Relaxed structures: Ti2PtNiGe2

In Ti2PtNiGe2, every Ti atom was replaced by Zr or Hf. Each began in the structure of Ti2PtNiGe2, and the atoms and the lattice relaxed within its symmetry.

Ti2PtNiGe2 (P-4m2), relaxed in PBE (Quantum ESPRESSO):
{"group": "P-4m2", "cell": {"a": 4.099, "c": 5.903}, "sites": [["Ge", "2g", 0, 0.5, 0.764], ["Ni", "1a", 0, 0, 0], ["Pt", "1c", 0.5, 0.5, 0.5], ["Ti", "2g", 0, 0.5, 0.2355]]}

Zr2PtNiGe2 (P-4m2), relaxed in PBE (Quantum ESPRESSO):
{"group": "P-4m2", "cell": {"a": 4.262, "c": 6.101}, "sites": [["Ge", "2g", 0, 0.5, 0.7579], ["Ni", "1a", 0, 0, 0], ["Pt", "1c", 0.5, 0.5, 0.5], ["Zr", "2g", 0, 0.5, 0.234]]}

Zr2PtNiGe2 (P-4m2), held on the lattice of Ti2PtNiGe2, relaxed in PBE (Quantum ESPRESSO):
{"group": "P-4m2", "cell": {"a": 4.099, "c": 5.903}, "sites": [["Ge", "2g", 0, 0.5, 0.7575], ["Ni", "1a", 0, 0, 0], ["Pt", "1c", 0.5, 0.5, 0.5], ["Zr", "2g", 0, 0.5, 0.231]]}
